Computed properties of Mg4HfGeO8 (C2/m)

This crystal was modelled from Zn4SnGeO8 (C2/m; itself made from Zn2SnO4 by substitution) by replacing Sn by Hf, then replacing Zn by Mg.

How was it computed?
VASP relaxed the cell in r2SCAN, with PBE PAW potentials (O, Mg, Ge_d, Hf_pv), a 520 eV cutoff, Gaussian smearing of 0.1 eV. A copy was also relaxed with PBEsol (Quantum ESPRESSO) and the machine-learned potential SevenNet-l3i5.

Computing times, on virtual CPUs of a shared Intel Xeon server
Method | k-points | One run
r2SCAN (VASP) | 6×6×6 | not given
PBEsol (Quantum ESPRESSO) | 6×6×6 | 2.8 min on 8 CPUs
SevenNet-l3i5 | n/a | 1.4 s on 1 CPU
One run is the wall time to compute the 14-atom cell from scratch, at fixed geometry with those k-points, plus any analysis of its bands, orbitals and charges, which differs between methods.

Where are the atoms?
The crystal is monoclinic (C2/m). Its primitive cell in POSCAR format:
Mg4HfGeO8
1.0
5.2079 -2.9854 0.0273
5.2079 2.9854 0.0273
-3.5292 0 4.9216
O Mg Ge Hf
8 4 1 1
Direct
0.2793 0.2793 0.7882
0.2626 0.2626 0.2389
0.2697 0.7251 0.2355
0.7251 0.2697 0.2355
0.2749 0.7303 0.7645
0.7303 0.2749 0.7645
0.7374 0.7374 0.7611
0.7207 0.7207 0.2118
0.8638 0.8638 0.6226
0.1362 0.1362 0.3774
0 0.5 0
0.5 0 0
0.5 0.5 0
0.5 0.5 0.5

Hf has 6 O at 2.02 to 2.09 Å; Ge has 6 O at 1.88 to 1.98 Å.

What is known of its stability?
At 0 K, SevenNet-l3i5 finds no imaginary vibration at the zone centre.

What does the calculation predict?
Property | r2SCAN | PBEsol | SevenNet-l3i5
Band gap (eV) | 3.53 | 2.84 | n/a
Formation energy (eV/atom) | −2.942 | −2.716 | −2.641
Volume per atom (Å³) | 10.97 | 11.07 | 11.39
Bulk modulus (GPa) | n/a | n/a | 136
Harmonic-mean electron mass (m_e) | 0.387 | n/a | n/a

In r2SCAN the gap is nearly direct; the valence edge is mainly O p; the conduction edge is mainly Ge s and O s.